Computed properties of LaCoPb2 (Cmcm)

This crystal was built from LaCoGe2 (Cmcm) by replacing Ge by Pb.

Method
We optimised the atoms and lattice with plane-wave r2SCAN in VASP, keeping the symmetry. For comparison we relaxed it with PBEsol (VASP) and the machine-learned potential PET-OMat-S.

Computing times, on virtual CPUs of a shared Intel Xeon server
Method | k-points | One run
r2SCAN (VASP) | 9×9×9 | not given
r2SCAN (GPAW) | 9×9×9 | 96 min on 8 CPUs
PBEsol (VASP) | 9×9×9 | not given
MS2 (VASP) | 9×9×9 | not given
MS-PBEl (VASP) | 9×9×9 | not given
PET-OMat-S | n/a | under 1 s on 1 CPU
One run is the wall time to compute the 8-atom cell from scratch, at fixed geometry with those k-points, plus any analysis of its bands, orbitals and charges, which differs between methods.

A machine-learned potential finds that this structure, once disturbed, distorts and gains at least 10 meV per atom. The properties listed below are for a state with no moment on Co. The density of states is a broadened average over interpolated bands, and can be 20% or more from the value at the Fermi level itself.

Structure
The crystal is orthorhombic (Cmcm). Its primitive cell in extended XYZ format, in Å:
8
Lattice="0 0 -4.7298 -4.6591 0 0 -2.3295 9.1779 0" pbc="T T T"
Co -4.659 5.772 -3.547
Co -2.33 3.406 -1.182
Pb -4.659 8.254 -3.547
Pb -2.33 0.924 -1.182
Pb -2.33 4.57 -3.547
Pb -4.659 4.608 -1.182
La -4.659 2.065 -3.547
La -2.33 7.113 -1.182

Stability
At 0 K, PET-OMat-S finds it unstable, with imaginary vibration at the zone centre (down to 35i cm⁻¹).

Properties
Property | Method and value
Formation energy (eV/atom) | r2SCAN gives −0.249, PBEsol gives −0.232, PET-OMat-S gives −0.193
Volume per atom (Å³) | r2SCAN gives 25.28, PBEsol gives 24.52, PET-OMat-S gives 25.89
Density of states at E_F (states/eV per atom) | r2SCAN gives 0.64, PBEsol gives 0.68

It has no band gap in r2SCAN.